Relaxed structures: Zr2Pt2SSe7

In Zr2Pt2SSe7, one Se atom in 21 (site 3 of 7) was replaced by P, Sb or Bi. All runs used one cell of 36 atoms, in which the atoms and the lattice relaxed.

Zr2Pt2SSe7 (P3m1), relaxed in r2SCAN+D3(BJ):
{"group": "P3m1", "cell": {"a": 3.725, "c": 22.688}, "sites": [["Pt", "1a", 0, 0, 0.0173], ["Pt", "1a", 0, 0, 0.2329], ["S", "1b", "1/3", "2/3", 0.1821], ["Se", "1b", "1/3", "2/3", 0.4168], ["Se", "1b", "1/3", "2/3", 0.6906], ["Se", "1b", "1/3", "2/3", 0.9598], ["Se", "1c", "2/3", "1/3", 0.0739], ["Se", "1c", "2/3", "1/3", 0.2894], ["Se", "1c", "2/3", "1/3", 0.5575], ["Se", "1c", "2/3", "1/3", 0.8313], ["Zr", "1a", 0, 0, 0.4874], ["Zr", "1a", 0, 0, 0.7609]]}

Zr2Pt2SSe7 (P3m1), relaxed in rVV10:
{"group": "P3m1", "cell": {"a": 3.786, "c": 22.715}, "sites": [["Pt", "1a", 0, 0, 0.766], ["Pt", "1a", 0, 0, 0.9838], ["S", "1c", "2/3", "1/3", 0.8181], ["Se", "1b", "1/3", "2/3", 0.1681], ["Se", "1b", "1/3", "2/3", 0.4414], ["Se", "1b", "1/3", "2/3", 0.708], ["Se", "1b", "1/3", "2/3", 0.9255], ["Se", "1c", "2/3", "1/3", 0.0428], ["Se", "1c", "2/3", "1/3", 0.3105], ["Se", "1c", "2/3", "1/3", 0.584], ["Zr", "1a", 0, 0, 0.2396], ["Zr", "1a", 0, 0, 0.5122]]}

Zr2Pt2SSe7 (P3m1), relaxed in HSE06+D3(BJ):
{"group": "P3m1", "cell": {"a": 3.678, "c": 21.574}, "sites": [["Pt", "1a", 0, 0, 0.0183], ["Pt", "1a", 0, 0, 0.2317], ["S", "1c", "2/3", "1/3", 0.1789], ["Se", "1b", "1/3", "2/3", 0.0774], ["Se", "1b", "1/3", "2/3", 0.2908], ["Se", "1b", "1/3", "2/3", 0.56], ["Se", "1b", "1/3", "2/3", 0.8364], ["Se", "1c", "2/3", "1/3", 0.4117], ["Se", "1c", "2/3", "1/3", 0.6882], ["Se", "1c", "2/3", "1/3", 0.9584], ["Zr", "1a", 0, 0, 0.4862], ["Zr", "1a", 0, 0, 0.7621]]}

P substituting for Se (site 3 of 7) in Zr2Pt2SSe7 (P3m1), 1 in 21, relaxed in r2SCAN+D3(BJ):
{"group": "P31m", "cell": {"a": 6.456, "c": 22.211}, "sites": [["P", "1a", 0, 0, 0.4486], ["Pt", "3c", 0, 0.6667, 0.9814], ["Pt", "3c", 0, 0.6668, 0.7639], ["S", "3c", 0, 0.3333, 0.8156], ["Se", "1a", 0, 0, 0.1694], ["Se", "1a", 0, 0, 0.7061], ["Se", "1a", 0, 0, 0.9237], ["Se", "2b", "1/3", "2/3", 0.1694], ["Se", "2b", "1/3", "2/3", 0.4435], ["Se", "2b", "1/3", "2/3", 0.7063], ["Se", "2b", "1/3", "2/3", 0.9237], ["Se", "3c", 0, 0.3324, 0.3129], ["Se", "3c", 0, 0.3333, 0.04], ["Se", "3c", 0, 0.3371, 0.5871], ["Zr", "3c", 0, 0.6665, 0.2415], ["Zr", "3c", 0, 0.6763, 0.5131]]}

P substituting for Se (site 3 of 7) in Zr2Pt2SSe7 (P3m1), 1 in 21, relaxed in rVV10:
{"group": "P31m", "cell": {"a": 6.564, "c": 22.369}, "sites": [["P", "1a", 0, 0, 0.4475], ["Pt", "3c", 0, 0.6667, 0.9832], ["Pt", "3c", 0, 0.6668, 0.7632], ["S", "3c", 0, 0.3333, 0.8159], ["Se", "1a", 0, 0, 0.1691], ["Se", "1a", 0, 0, 0.7042], ["Se", "1a", 0, 0, 0.9242], ["Se", "2b", "1/3", "2/3", 0.1691], ["Se", "2b", "1/3", "2/3", 0.4421], ["Se", "2b", "1/3", "2/3", 0.7044], ["Se", "2b", "1/3", "2/3", 0.9242], ["Se", "3c", 0, 0.3323, 0.3134], ["Se", "3c", 0, 0.3333, 0.043], ["Se", "3c", 0, 0.3375, 0.5863], ["Zr", "3c", 0, 0.6665, 0.2417], ["Zr", "3c", 0, 0.6774, 0.5117]]}

P substituting for Se (site 3 of 7) in Zr2Pt2SSe7 (P3m1), 1 in 21, relaxed in HSE06+D3(BJ):
{"group": "P31m", "cell": {"a": 6.372, "c": 21.257}, "sites": [["P", "1a", 0, 0, 0.4448], ["Pt", "3c", 0, 0.6667, 0.9814], ["Pt", "3c", 0, 0.6668, 0.7654], ["S", "3c", 0, 0.3334, 0.8188], ["Se", "1a", 0, 0, 0.1648], ["Se", "1a", 0, 0, 0.7054], ["Se", "1a", 0, 0, 0.9216], ["Se", "2b", "1/3", "2/3", 0.1647], ["Se", "2b", "1/3", "2/3", 0.4403], ["Se", "2b", "1/3", "2/3", 0.7056], ["Se", "2b", "1/3", "2/3", 0.9215], ["Se", "3c", 0, 0.3317, 0.3151], ["Se", "3c", 0, 0.3333, 0.0421], ["Se", "3c", 0, 0.3376, 0.5903], ["Zr", "3c", 0, 0.6664, 0.2404], ["Zr", "3c", 0, 0.6766, 0.5129]]}

Sb substituting for Se (site 3 of 7) in Zr2Pt2SSe7 (P3m1), 1 in 21, relaxed in r2SCAN+D3(BJ):
{"group": "P31m", "cell": {"a": 6.457, "c": 22.528}, "sites": [["Pt", "3c", 0, 0.6667, 0.982], ["Pt", "3c", 0, 0.6668, 0.7667], ["S", "3c", 0, 0.3333, 0.8177], ["Sb", "1a", 0, 0, 0.4319], ["Se", "1a", 0, 0, 0.1674], ["Se", "1a", 0, 0, 0.7099], ["Se", "1a", 0, 0, 0.9251], ["Se", "2b", "1/3", "2/3", 0.1674], ["Se", "2b", "1/3", "2/3", 0.4446], ["Se", "2b", "1/3", "2/3", 0.7099], ["Se", "2b", "1/3", "2/3", 0.9251], ["Se", "3c", 0, 0.332, 0.3091], ["Se", "3c", 0, 0.3322, 0.5873], ["Se", "3c", 0, 0.3334, 0.0398], ["Zr", "3c", 0, 0.6653, 0.5163], ["Zr", "3c", 0, 0.6664, 0.2383]]}

Sb substituting for Se (site 3 of 7) in Zr2Pt2SSe7 (P3m1), 1 in 21, relaxed in rVV10:
{"group": "P31m", "cell": {"a": 6.564, "c": 22.684}, "sites": [["Pt", "3c", 0, 0.6667, 0.9834], ["Pt", "3c", 0, 0.6668, 0.7658], ["S", "3c", 0, 0.3333, 0.8178], ["Sb", "1a", 0, 0, 0.4311], ["Se", "1a", 0, 0, 0.167], ["Se", "1a", 0, 0, 0.7078], ["Se", "1a", 0, 0, 0.9252], ["Se", "2b", "1/3", "2/3", 0.167], ["Se", "2b", "1/3", "2/3", 0.4437], ["Se", "2b", "1/3", "2/3", 0.7078], ["Se", "2b", "1/3", "2/3", 0.9252], ["Se", "3c", 0, 0.3319, 0.3097], ["Se", "3c", 0, 0.3321, 0.5873], ["Se", "3c", 0, 0.3334, 0.0424], ["Zr", "3c", 0, 0.6649, 0.5158], ["Zr", "3c", 0, 0.6664, 0.2384]]}

Sb substituting for Se (site 3 of 7) in Zr2Pt2SSe7 (P3m1), 1 in 21, relaxed in HSE06+D3(BJ):
{"group": "P31m", "cell": {"a": 6.371, "c": 21.515}, "sites": [["Pt", "3c", 0, 0.6667, 0.9814], ["Pt", "3c", 0, 0.6668, 0.7676], ["S", "3c", 0, 0.3333, 0.8205], ["Sb", "1a", 0, 0, 0.4295], ["Se", "1a", 0, 0, 0.1632], ["Se", "1a", 0, 0, 0.7084], ["Se", "1a", 0, 0, 0.9223], ["Se", "2b", "1/3", "2/3", 0.1631], ["Se", "2b", "1/3", "2/3", 0.4417], ["Se", "2b", "1/3", "2/3", 0.7084], ["Se", "2b", "1/3", "2/3", 0.9223], ["Se", "3c", 0, 0.331, 0.3121], ["Se", "3c", 0, 0.3324, 0.5913], ["Se", "3c", 0, 0.3334, 0.0415], ["Zr", "3c", 0, 0.6652, 0.5166], ["Zr", "3c", 0, 0.6664, 0.2376]]}

Bi substituting for Se (site 3 of 7) in Zr2Pt2SSe7 (P3m1), 1 in 21, relaxed in r2SCAN+D3(BJ) (doubtful):
{"group": "P31m", "cell": {"a": 6.449, "c": 22.76}, "sites": [["Bi", "1a", 0, 0, 0.4283], ["Pt", "3c", 0, 0.6667, 0.9817], ["Pt", "3c", 0, 0.6667, 0.7679], ["S", "3c", 0, 0.3333, 0.8185], ["Se", "1a", 0, 0, 0.1662], ["Se", "1a", 0, 0, 0.7115], ["Se", "1a", 0, 0, 0.9253], ["Se", "2b", "1/3", "2/3", 0.1661], ["Se", "2b", "1/3", "2/3", 0.4462], ["Se", "2b", "1/3", "2/3", 0.7115], ["Se", "2b", "1/3", "2/3", 0.9253], ["Se", "3c", 0, 0.3317, 0.5882], ["Se", "3c", 0, 0.3326, 0.3066], ["Se", "3c", 0, 0.3333, 0.039], ["Zr", "3c", 0, 0.6632, 0.5185], ["Zr", "3c", 0, 0.6665, 0.2363]]}

Bi substituting for Se (site 3 of 7) in Zr2Pt2SSe7 (P3m1), 1 in 21, relaxed in rVV10:
{"group": "P31m", "cell": {"a": 6.558, "c": 22.86}, "sites": [["Bi", "1a", 0, 0, 0.4271], ["Pt", "3c", 0, 0.6667, 0.9832], ["Pt", "3c", 0, 0.6667, 0.7669], ["S", "3c", 0, 0.3333, 0.8187], ["Se", "1a", 0, 0, 0.1655], ["Se", "1a", 0, 0, 0.7093], ["Se", "1a", 0, 0, 0.9254], ["Se", "2b", "1/3", "2/3", 0.1655], ["Se", "2b", "1/3", "2/3", 0.445], ["Se", "2b", "1/3", "2/3", 0.7093], ["Se", "2b", "1/3", "2/3", 0.9254], ["Se", "3c", 0, 0.3313, 0.5883], ["Se", "3c", 0, 0.3324, 0.3074], ["Se", "3c", 0, 0.3334, 0.0418], ["Zr", "3c", 0, 0.662, 0.518], ["Zr", "3c", 0, 0.6665, 0.2364]]}

Bi substituting for Se (site 3 of 7) in Zr2Pt2SSe7 (P3m1), 1 in 21, relaxed in HSE06+D3(BJ):
{"group": "P31m", "cell": {"a": 6.366, "c": 21.703}, "sites": [["Bi", "1a", 0, 0, 0.4266], ["Pt", "3c", 0, 0.6667, 0.9811], ["Pt", "3c", 0, 0.6667, 0.7688], ["S", "3c", 0, 0.3334, 0.8213], ["Se", "1a", 0, 0, 0.1617], ["Se", "1a", 0, 0, 0.7101], ["Se", "1a", 0, 0, 0.9224], ["Se", "2b", "1/3", "2/3", 0.1617], ["Se", "2b", "1/3", "2/3", 0.4431], ["Se", "2b", "1/3", "2/3", 0.7101], ["Se", "2b", "1/3", "2/3", 0.9224], ["Se", "3c", 0, 0.332, 0.5925], ["Se", "3c", 0, 0.3323, 0.3095], ["Se", "3c", 0, 0.3334, 0.0407], ["Zr", "3c", 0, 0.663, 0.5189], ["Zr", "3c", 0, 0.6665, 0.2355]]}
